Computed properties of Sc2BiS (R-3m)

The starting structure is a calculated one from the Alexandria database (agm003633912).

Method
Our DFT code relaxed the cell in r2SCAN, with our DFT code's soft PAW datasets, plane waves to 500 eV, Gaussian smearing of 0.1 eV. That geometry also served for the hybrid HSE06 (our DFT code). A copy was also relaxed with PBEsol (our DFT code) and the machine-learned potential MACE-MPA-0.

Computing times, on virtual CPUs of a shared AMD EPYC server
Method | k-points | One run
r2SCAN (our DFT code) | 10×10×10 | 34 s on 1 CPU
r2SCAN (GPAW) | 10×10×10 | not given
PBEsol (our DFT code) | 10×10×10 | 32 s on 1 CPU
HLE17 (VASP) | 10×10×10 | not given
r2SCAN+SOC (our DFT code) | 10×10×10 | 45 s on 2 CPUs
HISS (our DFT code) | 10×10×10 | 28 s on 8 CPUs
HSE06 (our DFT code) | 10×10×10 | 30 s on 8 CPUs
MACE-MPA-0 | n/a | under 1 s on 1 CPU
One run is the wall time to compute the 4-atom cell from scratch, at fixed geometry with those k-points, plus any analysis of its bands, orbitals and charges, which differs between methods.

The formation energy's elemental references include the S8 molecule. The Fermi velocity is from interpolated bands, which at times puts it 10 to 20% too low. HSE06 tends to make a metal's bands too wide and its moments too large, so a GGA is often nearer to measurement. The density of states is a broadened average over interpolated bands, and can be 20% or more from the value at the Fermi level itself.

Structure
Trigonal, R-3m (No. 166, hexagonal axes), with a = 3.902 Å, c = 19.972 Å
S 3b (0, 0, 1/2)
Sc 6c (0, 0, 0.2368)
Bi 3a (0, 0, 0)

Stability
At 0 K, PBEsol finds no imaginary vibration at the zone centre.

Properties
Property | r2SCAN | HSE06 | PBEsol | MACE-MPA-0
Formation energy (eV/atom) | −1.421 | n/a | −1.324 | −1.218
Volume per atom (Å³) | 21.94 | n/a | 21.09 | 21.92
Bulk modulus (GPa) | n/a | n/a | 84 | 76
Density of states at E_F (states/eV per atom) | 0.50 | 0.41 | 0.61 | n/a
Shear modulus (GPa) | n/a | n/a | 39 | 37
Debye temperature from elasticity (K) | n/a | n/a | 295 | 287
Highest phonon at Γ (cm⁻¹) | n/a | n/a | 318 | 280
Mean Fermi velocity (10⁵ m/s) | 4.5 | 5.5 | 3.9 | n/a

It has no band gap in r2SCAN, and the states at the Fermi level are mainly Sc d. It has none in HISS or HSE06 either.